Relaxed structures: RuPt

One point defect at a time was put into RuPt: Pt vacancy; N interstitial. The perfect cell has 36 atoms. Its lattice was held, and the atoms relaxed.

A neutral N interstitial in RuPt (P-6m2), 36-atom cell, relaxed in r2SCAN (VASP):
{"group": "P3m1", "cell": {"a": 8.263, "c": 8.812}, "sites": [["N", "1b", "1/3", "2/3", 0.4278], ["Pt", "1a", 0, 0, 0.2557], ["Pt", "1a", 0, 0, 0.75], ["Pt", "1b", "1/3", "2/3", 0.2078], ["Pt", "1b", "1/3", "2/3", 0.7644], ["Pt", "1c", "2/3", "1/3", 0.2475], ["Pt", "1c", "2/3", "1/3", 0.7567], ["Pt", "6e", 0.0008, 0.3343, 0.2524], ["Pt", "6e", 0.3362, 0.0035, 0.7533], ["Ru", "3d", 0.212, 0.4239, 0.9954], ["Ru", "3d", 0.2122, 0.4245, 0.5133], ["Ru", "3d", 0.2224, 0.1112, 0.003], ["Ru", "3d", 0.228, 0.114, 0.5013], ["Ru", "3d", 0.5539, 0.1078, 0.0035], ["Ru", "3d", 0.5598, 0.1196, 0.502]]}

A neutral N interstitial in RuPt (P-6m2), 36-atom cell, relaxed in PBEsol (VASP):
{"group": "P3m1", "cell": {"a": 8.206, "c": 8.765}, "sites": [["N", "1b", "1/3", "2/3", 0.4276], ["Pt", "1a", 0, 0, 0.2552], ["Pt", "1a", 0, 0, 0.7506], ["Pt", "1b", "1/3", "2/3", 0.2088], ["Pt", "1b", "1/3", "2/3", 0.7618], ["Pt", "1c", "2/3", "1/3", 0.2492], ["Pt", "1c", "2/3", "1/3", 0.7555], ["Pt", "6e", 0.0009, 0.3342, 0.2523], ["Pt", "6e", 0.3361, 0.0036, 0.7536], ["Ru", "3d", 0.2122, 0.4245, 0.5132], ["Ru", "3d", 0.2132, 0.4264, 0.9952], ["Ru", "3d", 0.2217, 0.1109, 0.0031], ["Ru", "3d", 0.2269, 0.1134, 0.5015], ["Ru", "3d", 0.5548, 0.1097, 0.0036], ["Ru", "3d", 0.559, 0.1181, 0.5022]]}
